Relaxed structures: HfTi2N2

In HfTi2N2, every Ti atom was replaced by Zr, Mo or W. Each began in the structure of HfTi2N2, and the atoms and the lattice relaxed within its symmetry.

HfTi2N2 (Immm), relaxed in MS-B86bl (VASP):
{"group": "Immm", "cell": {"a": 3.118, "b": 4.13, "c": 9.592}, "sites": [["Hf", "2a", 0, 0, 0], ["N", "4j", 0, 0.5, 0.3354], ["Ti", "4i", 0, 0, 0.3126]]}

HfTi2N2 (Immm), relaxed in r2SCAN+rVV10 (VASP):
{"group": "Immm", "cell": {"a": 3.107, "b": 4.108, "c": 9.576}, "sites": [["Hf", "2a", 0, 0, 0], ["N", "4j", 0, 0.5, 0.3355], ["Ti", "4i", 0, 0, 0.3125]]}

HfTi2N2 (Immm), relaxed in HISS+SOC (our DFT code):
{"group": "Immm", "cell": {"a": 3.108, "b": 4.054, "c": 9.587}, "sites": [["Hf", "2a", 0, 0, 0], ["N", "4j", 0, 0.5, 0.3343], ["Ti", "4i", 0, 0, 0.3091]]}

HfZr2N2 (Immm), relaxed in MS-B86bl (VASP):
{"group": "Immm", "cell": {"a": 3.232, "b": 4.557, "c": 9.76}, "sites": [["Hf", "2a", 0, 0, 0], ["N", "4j", 0, 0.5, 0.3404], ["Zr", "4i", 0, 0, 0.3209]]}

HfZr2N2 (Immm), relaxed in r2SCAN+rVV10 (VASP):
{"group": "Immm", "cell": {"a": 3.227, "b": 4.53, "c": 9.777}, "sites": [["Hf", "2a", 0, 0, 0], ["N", "4j", 0, 0.5, 0.3413], ["Zr", "4i", 0, 0, 0.3211]]}

HfZr2N2 (Immm), relaxed in HISS+SOC (our DFT code):
{"group": "Immm", "cell": {"a": 3.244, "b": 4.469, "c": 9.807}, "sites": [["Hf", "2a", 0, 0, 0], ["N", "4j", 0, 0.5, 0.3413], ["Zr", "4i", 0, 0, 0.3187]]}

HfMo2N2 (Immm), unstable to distortion according to a learned potential, relaxed in MS-B86bl (VASP):
{"group": "Immm", "cell": {"a": 3.02, "b": 4.321, "c": 9.145}, "sites": [["Hf", "2a", 0, 0, 0], ["Mo", "4i", 0, 0, 0.3459], ["N", "4j", 0, 0.5, 0.3252]]}

HfMo2N2 (Immm), unstable to distortion according to a learned potential, relaxed in r2SCAN+rVV10 (VASP):
{"group": "Immm", "cell": {"a": 3.014, "b": 4.331, "c": 9.115}, "sites": [["Hf", "2a", 0, 0, 0], ["Mo", "4i", 0, 0, 0.3492], ["N", "4j", 0, 0.5, 0.3242]]}

HfMo2N2 (Immm), unstable to distortion according to a learned potential, relaxed in HISS+SOC (our DFT code):
{"group": "Immm", "cell": {"a": 3.001, "b": 4.321, "c": 9.002}, "sites": [["Hf", "2a", 0, 0, 0], ["Mo", "4i", 0, 0, 0.3508], ["N", "4j", 0, 0.5, 0.3226]]}

HfW2N2 (Immm), relaxed in PBEsol (our DFT code):
{"group": "Immm", "cell": {"a": 3.001, "b": 4.286, "c": 9.152}, "sites": [["Hf", "2a", 0, 0, 0], ["N", "4j", 0, 0.5, 0.3201], ["W", "4i", 0, 0, 0.3513]]}

HfW2N2 (Immm), relaxed in MS-B86bl (VASP):
{"group": "Immm", "cell": {"a": 3.009, "b": 4.308, "c": 9.196}, "sites": [["Hf", "2a", 0, 0, 0], ["N", "4j", 0, 0.5, 0.3204], ["W", "4i", 0, 0, 0.3534]]}

HfW2N2 (Immm), relaxed in r2SCAN+rVV10 (VASP):
{"group": "Immm", "cell": {"a": 3.001, "b": 4.317, "c": 9.2}, "sites": [["Hf", "2a", 0, 0, 0], ["N", "4j", 0, 0.5, 0.3208], ["W", "4i", 0, 0, 0.3542]]}

HfW2N2 (Immm), relaxed in HSE06 (our DFT code):
{"group": "Immm", "cell": {"a": 3.005, "b": 4.305, "c": 9.153}, "sites": [["Hf", "2a", 0, 0, 0], ["N", "4j", 0, 0.5, 0.3199], ["W", "4i", 0, 0, 0.3529]]}

HfW2N2 (Immm), relaxed in HISS+SOC (our DFT code):
{"group": "Immm", "cell": {"a": 2.983, "b": 4.304, "c": 9.145}, "sites": [["Hf", "2a", 0, 0, 0], ["N", "4j", 0, 0.5, 0.3198], ["W", "4i", 0, 0, 0.3536]]}

HfW2N2 (Immm), relaxed in LDA (SIESTA):
{"group": "Immm", "cell": {"a": 2.985, "b": 4.263, "c": 9.096}, "sites": [["Hf", "2a", 0, 0, 0], ["N", "4j", 0, 0.5, 0.3203], ["W", "4i", 0, 0, 0.3525]]}

HfMo2N2 (Immm), held on the lattice of HfTi2N2, relaxed in r2SCAN (our DFT code):
{"group": "Immm", "cell": {"a": 3.117, "b": 4.108, "c": 9.608}, "sites": [["Hf", "2a", 0, 0, 0], ["Mo", "4i", 0, 0, 0.3084], ["N", "4j", 0, 0.5, 0.3448]]}

HfMo2N2 (Immm), held on the lattice of HfTi2N2, relaxed in PBEsol (our DFT code):
{"group": "Immm", "cell": {"a": 3.097, "b": 4.093, "c": 9.531}, "sites": [["Hf", "2a", 0, 0, 0], ["Mo", "4i", 0, 0, 0.3088], ["N", "4j", 0, 0.5, 0.343]]}

HfMo2N2 (Immm), held on the lattice of HfTi2N2, relaxed in MS-B86bl (VASP):
{"group": "Immm", "cell": {"a": 3.118, "b": 4.13, "c": 9.592}, "sites": [["Hf", "2a", 0, 0, 0], ["Mo", "4i", 0, 0, 0.3081], ["N", "4j", 0, 0.5, 0.3446]]}

HfMo2N2 (Immm), held on the lattice of HfTi2N2, relaxed in r2SCAN+rVV10 (VASP):
{"group": "Immm", "cell": {"a": 3.108, "b": 4.108, "c": 9.575}, "sites": [["Hf", "2a", 0, 0, 0], ["Mo", "4i", 0, 0, 0.3096], ["N", "4j", 0, 0.5, 0.3449]]}

HfMo2N2 (Immm), held on the lattice of HfTi2N2, relaxed in HSE06 (our DFT code):
{"group": "Immm", "cell": {"a": 3.118, "b": 4.075, "c": 9.604}, "sites": [["Hf", "2a", 0, 0, 0], ["Mo", "4i", 0, 0, 0.3058], ["N", "4j", 0, 0.5, 0.3449]]}

HfMo2N2 (Immm), held on the lattice of HfTi2N2, relaxed in HISS+SOC (our DFT code):
{"group": "Immm", "cell": {"a": 3.108, "b": 4.054, "c": 9.589}, "sites": [["Hf", "2a", 0, 0, 0], ["Mo", "4i", 0, 0, 0.3057], ["N", "4j", 0, 0.5, 0.3458]]}
